Relaxed structures: GdYGe2

Biaxial strain was applied to GdYGe2 in the (100) plane. Positive strain is tensile. Indices refer to the conventional cell of the ordered crystal (Amm2). The atoms and the rest of the lattice relaxed, so that the only stress is the imposed one.

GdYGe2 (Amm2), -0.5% biaxial strain in the (100) plane, spin-polarized, relaxed in PBEsol:
{"group": "Amm2", "cell": {"a": 3.932, "b": 4.252, "c": 10.61}, "sites": [["Gd", "2b", 0.5, 0, 0.139], ["Ge", "2a", 0, 0, 0.5834], ["Ge", "2b", 0.5, 0, 0.416], ["Y", "2a", 0, 0, 0.8617]]}

GdYGe2 (Amm2), +0.5% biaxial strain in the (100) plane, spin-polarized, relaxed in PBEsol:
{"group": "Amm2", "cell": {"a": 3.908, "b": 4.295, "c": 10.717}, "sites": [["Gd", "2b", 0.5, 0, 0.139], ["Ge", "2a", 0, 0, 0.5832], ["Ge", "2b", 0.5, 0, 0.416], ["Y", "2a", 0, 0, 0.8617]]}

GdYGe2 (Amm2), +1% biaxial strain in the (100) plane, spin-polarized, relaxed in PBEsol:
{"group": "Amm2", "cell": {"a": 3.896, "b": 4.316, "c": 10.77}, "sites": [["Gd", "2b", 0.5, 0, 0.1391], ["Ge", "2a", 0, 0, 0.5832], ["Ge", "2b", 0.5, 0, 0.4161], ["Y", "2a", 0, 0, 0.8617]]}

GdYGe2 (Amm2), +1% biaxial strain in the (100) plane, other dimensions held, spin-polarized, relaxed in PBEsol:
{"group": "Amm2", "cell": {"a": 3.92, "b": 4.316, "c": 10.77}, "sites": [["Gd", "2b", 0.5, 0, 0.1389], ["Ge", "2a", 0, 0, 0.5833], ["Ge", "2b", 0.5, 0, 0.416], ["Y", "2a", 0, 0, 0.8619]]}
